Relaxed structures: Ru5NiGe3Si3

A uniaxial stress strained Ru5NiGe3Si3 along [010]. Positive strain is tensile. Indices refer to the conventional cell of the ordered crystal (Imm2). On the cubic axes of the simpler crystal in which Ru and Ni aren't told apart, [010] is of the type <110>. The atoms and the rest of the lattice relaxed, so that the only stress is the imposed one.

Ru5NiGe3Si3 (Imm2), relaxed in r2SCAN (VASP):
{"group": "Imm2", "cell": {"a": 4.187, "b": 12.567, "c": 5.883}, "sites": [["Ge", "2a", 0, 0, 0.2397], ["Ge", "4d", 0, 0.3362, 0.255], ["Ni", "2b", 0, 0.5, 0.5003], ["Ru", "2b", 0, 0.5, 0.998], ["Ru", "4d", 0, 0.1647, 0.5001], ["Ru", "4d", 0, 0.1675, 0.0005], ["Si", "2a", 0, 0, 0.7519], ["Si", "4d", 0, 0.3337, 0.7495]]}

Ru5NiGe3Si3 (Imm2), +0.8% uniaxial strain along [010], relaxed in r2SCAN (VASP):
{"group": "Imm2", "cell": {"a": 4.17, "b": 12.667, "c": 5.873}, "sites": [["Ge", "2a", 0, 0, 0.7614], ["Ge", "4d", 0, 0.336, 0.7452], ["Ni", "2b", 0, 0.5, 0.5007], ["Ru", "2b", 0, 0.5, 0.0017], ["Ru", "4d", 0, 0.1645, 0.5], ["Ru", "4d", 0, 0.1677, 0.9991], ["Si", "2a", 0, 0, 0.2478], ["Si", "4d", 0, 0.3335, 0.2499]]}

Ru5NiGe3Si3 (Imm2), +0.8% uniaxial strain along [010], relaxed in PBEsol (VASP):
{"group": "Imm2", "cell": {"a": 4.162, "b": 12.632, "c": 5.86}, "sites": [["Ge", "2a", 0, 0, 0.7603], ["Ge", "4d", 0, 0.3359, 0.7456], ["Ni", "2b", 0, 0.5, 0.5005], ["Ru", "2b", 0, 0.5, 0.0016], ["Ru", "4d", 0, 0.1647, 0.5], ["Ru", "4d", 0, 0.1674, 0.9991], ["Si", "2a", 0, 0, 0.2482], ["Si", "4d", 0, 0.3334, 0.2499]]}

Ru5NiGe3Si3 (Imm2), +1.6% uniaxial strain along [010], relaxed in r2SCAN (VASP):
{"group": "Imm2", "cell": {"a": 4.153, "b": 12.767, "c": 5.864}, "sites": [["Ge", "2a", 0, 0, 0.7625], ["Ge", "4d", 0, 0.3359, 0.7453], ["Ni", "2b", 0, 0.5, 0.5017], ["Ru", "2b", 0, 0.5, 0.0016], ["Ru", "4d", 0, 0.1643, 0.5], ["Ru", "4d", 0, 0.168, 0.9987], ["Si", "2a", 0, 0, 0.2475], ["Si", "4d", 0, 0.3333, 0.2494]]}

Ru5NiGe3Si3 (Imm2), +1.6% uniaxial strain along [010], relaxed in PBEsol (VASP):
{"group": "Imm2", "cell": {"a": 4.146, "b": 12.732, "c": 5.85}, "sites": [["Ge", "2a", 0, 0, 0.2387], ["Ge", "4d", 0, 0.3358, 0.2543], ["Ni", "2b", 0, 0.5, 0.4986], ["Ru", "2b", 0, 0.5, 0.9986], ["Ru", "4d", 0, 0.1645, 0.4999], ["Ru", "4d", 0, 0.1677, 0.0013], ["Si", "2a", 0, 0, 0.752], ["Si", "4d", 0, 0.3332, 0.7506]]}

Ru5NiGe3Si3 (Imm2), +2.4% uniaxial strain along [010], relaxed in r2SCAN (VASP):
{"group": "Imm2", "cell": {"a": 4.136, "b": 12.868, "c": 5.856}, "sites": [["Ge", "2a", 0, 0, 0.7637], ["Ge", "4d", 0, 0.3359, 0.7454], ["Ni", "2b", 0, 0.5, 0.5028], ["Ru", "2b", 0, 0.5, 0.0015], ["Ru", "4d", 0, 0.164, 0.4999], ["Ru", "4d", 0, 0.1685, 0.9982], ["Si", "2a", 0, 0, 0.2474], ["Si", "4d", 0, 0.333, 0.2488]]}

Ru5NiGe3Si3 (Imm2), +2.4% uniaxial strain along [010], relaxed in PBEsol (VASP):
{"group": "Imm2", "cell": {"a": 4.131, "b": 12.832, "c": 5.841}, "sites": [["Ge", "2a", 0, 0, 0.7624], ["Ge", "4d", 0, 0.3357, 0.7457], ["Ni", "2b", 0, 0.5, 0.5024], ["Ru", "2b", 0, 0.5, 0.0013], ["Ru", "4d", 0, 0.1642, 0.5001], ["Ru", "4d", 0, 0.1681, 0.9983], ["Si", "2a", 0, 0, 0.2478], ["Si", "4d", 0, 0.3329, 0.249]]}

Ru5NiGe3Si3 (Imm2), +2.4% uniaxial strain along [010], other dimensions held, relaxed in r2SCAN (VASP):
{"group": "Imm2", "cell": {"a": 4.187, "b": 12.868, "c": 5.884}, "sites": [["Ge", "2a", 0, 0, 0.7627], ["Ge", "4d", 0, 0.3358, 0.7453], ["Ni", "2b", 0, 0.5, 0.5021], ["Ru", "2b", 0, 0.5, 0.0016], ["Ru", "4d", 0, 0.1641, 0.4999], ["Ru", "4d", 0, 0.1682, 0.9986], ["Si", "2a", 0, 0, 0.2487], ["Si", "4d", 0, 0.3328, 0.2487]]}

Ru5NiGe3Si3 (Imm2), +2.4% uniaxial strain along [010], other dimensions held, relaxed in PBEsol (VASP):
{"group": "Imm2", "cell": {"a": 4.178, "b": 12.832, "c": 5.871}, "sites": [["Ge", "2a", 0, 0, 0.2385], ["Ge", "4d", 0, 0.3356, 0.2543], ["Ni", "2b", 0, 0.5, 0.4982], ["Ru", "2b", 0, 0.5, 0.9986], ["Ru", "4d", 0, 0.1642, 0.5], ["Ru", "4d", 0, 0.1679, 0.0014], ["Si", "2a", 0, 0, 0.7511], ["Si", "4d", 0, 0.3328, 0.7511]]}
